Relaxed structures: Cd5S3Se2

Films of Cd5S3Se2 with (010) faces were cut to different thicknesses. Each has the bulk's composition, and bare surfaces. Indices refer to the conventional cell of the ordered crystal (Cm). On the cubic axes of the simpler crystal in which S and Se aren't told apart, (010) is of the type {110}. The in-plane lattice was held at the bulk's, and all atoms relaxed.

Cd5S3Se2 (Cm), relaxed in r2SCAN (VASP):
{"group": "Cm", "cell": {"a": 14.033, "b": 4.233, "c": 10.368, "beta": 119.58}, "sites": [["Cd", "2a", 0.1011, 0.5, 0.3908], ["Cd", "2a", 0.2009, 0, 0.8072], ["Cd", "2a", 0.292, 0.5, 0.1911], ["Cd", "2a", 0.4098, 0, 0.6116], ["Cd", "2a", 0.4962, 0.5, 0.9989], ["S", "2a", 0.004, 0, 0.7575], ["S", "2a", 0.0948, 0.5, 0.1412], ["S", "2a", 0.299, 0.5, 0.9497], ["Se", "2a", 0.2035, 0, 0.553], ["Se", "2a", 0.3988, 0, 0.3489]]}

Cd5S3Se2 (Cm), relaxed in PBEsol (VASP):
{"group": "Cm", "cell": {"a": 13.915, "b": 4.198, "c": 10.281, "beta": 119.57}, "sites": [["Cd", "2a", 0.0038, 0, 0.001], ["Cd", "2a", 0.0901, 0.5, 0.3881], ["Cd", "2a", 0.2081, 0, 0.809], ["Cd", "2a", 0.2992, 0.5, 0.1927], ["Cd", "2a", 0.3989, 0, 0.6095], ["S", "2a", 0.2011, 0, 0.0504], ["S", "2a", 0.4052, 0, 0.859], ["S", "2a", 0.4961, 0.5, 0.2424], ["Se", "2a", 0.1011, 0.5, 0.6509], ["Se", "2a", 0.2966, 0.5, 0.4469]]}

The (010) surface of Cd5S3Se2 (Cm), 4.2 Å film, relaxed in r2SCAN (VASP):
20
Lattice="12.6797 0.0011 0 -2.8138 9.9787 0 0 0 15.0991" pbc="T T F"
Se 8.611 1.403 6.096
Se 10.134 5.46 6.1
S 4.364 7.373 6.43
S -1.117 9.434 6.421
S 3.026 3.404 6.485
Cd 10.369 3.059 7.061
Cd 6.089 9.021 7.134
Cd -0.877 7.096 7.236
Cd 3.327 1.086 7.338
Cd 4.7 5.059 7.271
Cd 12.447 0.07 7.828
Cd 8.26 6.076 7.762
Cd 6.87 2.107 7.863
Cd 1.156 4.031 7.965
Cd 2.623 8.048 8.038
S 7.959 8.394 8.614
S -0.569 2.383 8.669
S 6.63 4.445 8.678
Se 5.201 0.47 8.999
Se 0.864 6.391 9.003

The (010) surface of Cd5S3Se2 (Cm), 4.2 Å film, relaxed in PBEsol (VASP):
20
Lattice="12.5754 0.0001 0 -2.7914 9.8945 0 0 0 15.0991" pbc="T T F"
Se 8.542 1.388 6.097
Se 10.05 5.414 6.1
S 4.326 7.311 6.421
S -1.114 9.357 6.417
S 2.998 3.375 6.474
Cd 10.288 3.031 7.072
Cd 6.04 8.94 7.145
Cd -0.869 7.039 7.245
Cd 3.3 1.077 7.342
Cd 4.662 5.015 7.27
Cd 12.345 0.068 7.829
Cd 8.191 6.025 7.757
Cd 6.814 2.092 7.855
Cd 1.148 3.993 7.954
Cd 2.605 7.978 8.027
S 7.89 8.322 8.625
S -0.566 2.363 8.679
S 6.57 4.409 8.682
Se 5.158 0.467 8.999
Se 0.858 6.336 9.002

The (010) surface of Cd5S3Se2 (Cm), 6.3 Å film, relaxed in r2SCAN (VASP):
30
Lattice="12.6797 0.0011 0 -2.8138 9.9787 0 0 0 17.1981" pbc="T T F"
Se 8.497 1.466 6.261
Se 9.824 5.504 6.252
S 2.857 3.49 6.4
S 4.335 7.404 6.403
S -1.44 9.536 6.389
Cd -0.969 7.156 6.845
Cd 3.243 1.096 6.864
Cd 10.427 3.071 6.872
Cd 4.734 5.016 6.902
Cd 6.169 8.99 6.884
Se 5.103 0.437 8.599
Cd 7.308 1.964 8.599
S -0.531 2.442 8.599
Cd 1.612 3.883 8.599
S 6.51 4.421 8.599
Cd 8.618 5.918 8.599
Se 0.851 6.447 8.599
Cd 3.117 7.87 8.599
S 7.927 8.412 8.599
Cd -2.666 9.928 8.599
Cd 3.243 1.096 10.334
Cd 10.427 3.071 10.326
Cd 4.734 5.016 10.296
Cd 6.169 8.99 10.314
Cd -0.969 7.156 10.353
S 2.857 3.49 10.798
S 4.335 7.404 10.795
S -1.44 9.536 10.809
Se 8.497 1.466 10.937
Se 9.824 5.504 10.946

The (010) surface of Cd5S3Se2 (Cm), 6.3 Å film, relaxed in PBEsol (VASP):
30
Lattice="12.5754 0.0001 0 -2.7914 9.8945 0 0 0 17.1981" pbc="T T F"
Se 8.42 1.457 6.267
Se 9.737 5.457 6.259
S 2.829 3.464 6.404
S 4.288 7.345 6.405
S -1.435 9.456 6.394
Cd 3.21 1.087 6.894
Cd 10.339 3.045 6.904
Cd 4.689 4.978 6.934
Cd -0.964 7.096 6.876
Cd 6.108 8.916 6.916
Se 5.071 0.432 8.599
Cd 7.26 1.947 8.599
S -0.515 2.413 8.599
Cd 1.613 3.839 8.599
S 6.466 4.384 8.599
Cd 8.56 5.865 8.599
Se 0.856 6.385 8.599
Cd 3.103 7.799 8.599
S 7.867 8.337 8.599
Cd -2.632 9.836 8.599
Cd 3.21 1.087 10.304
Cd 10.339 3.045 10.294
Cd 4.689 4.978 10.264
Cd -0.964 7.096 10.322
Cd 6.108 8.916 10.283
S 2.829 3.464 10.794
S 4.288 7.345 10.793
S -1.435 9.456 10.804
Se 8.42 1.457 10.931
Se 9.737 5.457 10.939

The (010) surface of Cd5S3Se2 (Cm), 8.4 Å film, relaxed in r2SCAN (VASP):
40
Lattice="12.6797 0.0011 0 -2.8138 9.9787 0 0 0 19.2972" pbc="T T F"
Se 8.535 1.472 6.187
Se 9.866 5.478 6.193
S 2.858 3.481 6.344
S 4.36 7.424 6.349
S -1.436 9.505 6.361
Cd 3.179 1.105 6.969
Cd 10.388 3.081 7.029
Cd 4.649 5.053 7.01
Cd -1.002 7.146 6.976
Cd 6.12 9.039 7.023
Cd 7.165 2.041 8.351
Cd 1.519 3.889 8.432
Cd 8.501 5.966 8.382
Cd 3.013 7.929 8.4
Cd -2.737 9.927 8.471
Se 5.036 0.473 8.677
S -0.565 2.426 8.708
S 6.431 4.474 8.671
Se 0.826 6.447 8.691
S 7.868 8.433 8.706
Se 8.573 1.458 10.606
S 2.935 3.443 10.591
Se 9.969 5.463 10.62
S 4.368 7.415 10.589
S -1.316 9.463 10.626
Cd 5.009 4.938 10.826
Cd 3.568 0.976 10.915
Cd 10.759 2.94 10.897
Cd -0.582 7.03 10.947
Cd 6.452 8.879 10.865
Cd 12.396 0.065 12.287
Cd 6.745 2.157 12.321
Cd 1.187 4.049 12.274
Cd 8.112 6.095 12.329
Cd 2.641 8.07 12.268
S -0.573 2.434 12.948
S 6.311 4.516 12.936
S 7.791 8.471 12.953
Se 4.933 0.488 13.104
Se 0.788 6.461 13.11

The (010) surface of Cd5S3Se2 (Cm), 8.4 Å film, relaxed in PBEsol (VASP):
40
Lattice="12.5754 0.0001 0 -2.7914 9.8945 0 0 0 19.2972" pbc="T T F"
Se 8.462 1.458 6.202
Se 9.781 5.428 6.208
S 2.829 3.455 6.36
S 4.317 7.362 6.36
S -1.431 9.428 6.375
Cd 3.147 1.099 7.004
Cd 4.604 5.013 7.047
Cd -1.001 7.089 7.011
Cd 10.296 3.054 7.069
Cd 6.063 8.96 7.058
Cd 7.112 2.025 8.359
Cd 1.512 3.853 8.444
Cd 8.437 5.913 8.392
Cd 2.994 7.859 8.408
Cd -2.709 9.841 8.482
Se 5 0.468 8.689
S -0.556 2.402 8.722
S 6.383 4.436 8.681
Se 0.822 6.391 8.705
S 7.808 8.359 8.716
Se 8.505 1.444 10.593
S 2.916 3.412 10.581
Se 9.892 5.415 10.609
S 4.336 7.35 10.575
S -1.301 9.383 10.616
Cd 4.974 4.894 10.815
Cd 3.545 0.965 10.905
Cd 10.677 2.912 10.889
Cd -0.572 6.972 10.939
Cd 6.404 8.8 10.853
Cd 1.171 4.013 12.239
Cd 2.613 8.001 12.229
Cd 12.287 0.066 12.25
Cd 6.682 2.142 12.286
Cd 8.039 6.046 12.293
S -0.575 2.414 12.937
S 6.252 4.481 12.922
S 7.721 8.402 12.937
Se 4.889 0.481 13.089
Se 0.778 6.406 13.095
